Orthorhombic SrCaH4 from first principles

This crystal was built from BaCaH4 (Pmn21; itself made from CaH2 by substitution) by replacing Ba by Sr.

How was it computed?
Structure relaxed by PBE in the program VASP. Also run on that structure: the hybrid HSE06@PBE (GPAW) and GLLB-SC (GPAW). Relaxed separately: the machine-learned potential SevenNet-l3i5.

Computing times, on virtual CPUs of a shared server
Method | k-points | One run
PBE (VASP) | 6×4×3 | not given
GLLB-SC (GPAW) | 6×4×3 | 4 min on 2 CPUs
HSE06@PBE (GPAW) | 4×2×2 | 66 s on 2 CPUs
SevenNet-l3i5 | n/a | 1.4 s on 1 CPU
One run is the wall time to compute the 12-atom cell from scratch, at fixed geometry with those k-points, plus any analysis of its bands, orbitals and charges, which differs between methods.

The HSE06@PBE k-mesh misses a band edge, which was reached by a step of 0.32 eV along the PBE bands. In PBE, the conduction edge lies off the points of symmetry and was only roughly located, which at times puts the electron mass 10% or more off.

Where are the atoms?
Orthorhombic, Pmn21 (No. 31), with a = 3.730 Å, b = 6.142 Å, c = 7.037 Å
H 2a (0, 0.719, 0.326), 2a (0, 0.231, 0.179), 2a (0, 0.125, 0.573), 2a (0, 0.588, 0.927)
Ca 2a (0, 0.491, 0.607)
Sr 2a (0, 0.988, 0.888)

What is known of its stability?
At 0 K, SevenNet-l3i5 finds no imaginary vibration in a supercell of 48 atoms.

What does the calculation predict?
Property | Method and value
Band gap (eV) | PBE gives 2.96, HSE06@PBE gives 4.04, GLLB-SC gives 5.90
Formation energy (eV/atom) | PBE gives −0.536, SevenNet-l3i5 gives −0.529
Volume per atom (Å³) | PBE gives 13.44, SevenNet-l3i5 gives 13.42
Bulk modulus (GPa) | SevenNet-l3i5 gives 43
Harmonic-mean electron mass (m_e) | PBE gives 0.890

In PBE the gap is indirect; the valence edge is mainly H s; the conduction edge is mainly Sr d and Ca d.